Relaxed structures: ThBi2

Hydrostatic pressure was applied to ThBi2. The atoms and the lattice relaxed at each pressure.

ThBi2 (P4/nmm), relaxed in r2SCAN:
{"group": "P4/nmm", "origin": 2, "cell": {"a": 4.542, "c": 9.374}, "sites": [["Bi", "2a", 0.25, 0.75, 0], ["Bi", "2c", 0.25, 0.25, 0.3639], ["Th", "2c", 0.25, 0.25, 0.7218]]}

ThBi2 (P4/nmm), relaxed in PBEsol:
{"group": "P4/nmm", "origin": 2, "cell": {"a": 4.5, "c": 9.175}, "sites": [["Bi", "2a", 0.25, 0.75, 0], ["Bi", "2c", 0.25, 0.25, 0.3606], ["Th", "2c", 0.25, 0.25, 0.7212]]}

ThBi2 (P4/nmm), relaxed in r2SCAN+SOC:
{"group": "P4/nmm", "origin": 2, "cell": {"a": 4.548, "c": 9.34}, "sites": [["Bi", "2a", 0.25, 0.75, 0], ["Bi", "2c", 0.25, 0.25, 0.3653], ["Th", "2c", 0.25, 0.25, 0.7229]]}

ThBi2 (P4/nmm), at 1 GPa, relaxed in r2SCAN:
{"group": "P4/nmm", "origin": 2, "cell": {"a": 4.524, "c": 9.314}, "sites": [["Bi", "2a", 0.25, 0.75, 0], ["Bi", "2c", 0.25, 0.25, 0.3636], ["Th", "2c", 0.25, 0.25, 0.7218]]}

ThBi2 (P4/nmm), at 1 GPa, relaxed in PBEsol:
{"group": "P4/nmm", "origin": 2, "cell": {"a": 4.483, "c": 9.118}, "sites": [["Bi", "2a", 0.25, 0.75, 0], ["Bi", "2c", 0.25, 0.25, 0.3602], ["Th", "2c", 0.25, 0.25, 0.721]]}

ThBi2 (P4/nmm), at 1 GPa, relaxed in r2SCAN+SOC:
{"group": "P4/nmm", "origin": 2, "cell": {"a": 4.529, "c": 9.283}, "sites": [["Bi", "2a", 0.25, 0.75, 0], ["Bi", "2c", 0.25, 0.25, 0.365], ["Th", "2c", 0.25, 0.25, 0.7227]]}

ThBi2 (P4/nmm), at 2 GPa, relaxed in r2SCAN:
{"group": "P4/nmm", "origin": 2, "cell": {"a": 4.507, "c": 9.256}, "sites": [["Bi", "2a", 0.25, 0.75, 0], ["Bi", "2c", 0.25, 0.25, 0.3632], ["Th", "2c", 0.25, 0.25, 0.7216]]}

ThBi2 (P4/nmm), at 2 GPa, relaxed in PBEsol:
{"group": "P4/nmm", "origin": 2, "cell": {"a": 4.468, "c": 9.062}, "sites": [["Bi", "2a", 0.25, 0.75, 0], ["Bi", "2c", 0.25, 0.25, 0.3597], ["Th", "2c", 0.25, 0.25, 0.7207]]}

ThBi2 (P4/nmm), at 2 GPa, relaxed in r2SCAN+SOC:
{"group": "P4/nmm", "origin": 2, "cell": {"a": 4.511, "c": 9.231}, "sites": [["Bi", "2a", 0.25, 0.75, 0], ["Bi", "2c", 0.25, 0.25, 0.3646], ["Th", "2c", 0.25, 0.25, 0.7226]]}

ThBi2 (P4/nmm), at 4 GPa, relaxed in r2SCAN:
{"group": "P4/nmm", "origin": 2, "cell": {"a": 4.477, "c": 9.152}, "sites": [["Bi", "2a", 0.25, 0.75, 0], ["Bi", "2c", 0.25, 0.25, 0.3625], ["Th", "2c", 0.25, 0.25, 0.7213]]}

ThBi2 (P4/nmm), at 4 GPa, relaxed in PBEsol:
{"group": "P4/nmm", "origin": 2, "cell": {"a": 4.44, "c": 8.96}, "sites": [["Bi", "2a", 0.25, 0.75, 0], ["Bi", "2c", 0.25, 0.25, 0.3587], ["Th", "2c", 0.25, 0.25, 0.7201]]}

ThBi2 (P4/nmm), at 4 GPa, relaxed in r2SCAN+SOC:
{"group": "P4/nmm", "origin": 2, "cell": {"a": 4.478, "c": 9.135}, "sites": [["Bi", "2a", 0.25, 0.75, 0], ["Bi", "2c", 0.25, 0.25, 0.364], ["Th", "2c", 0.25, 0.25, 0.7223]]}
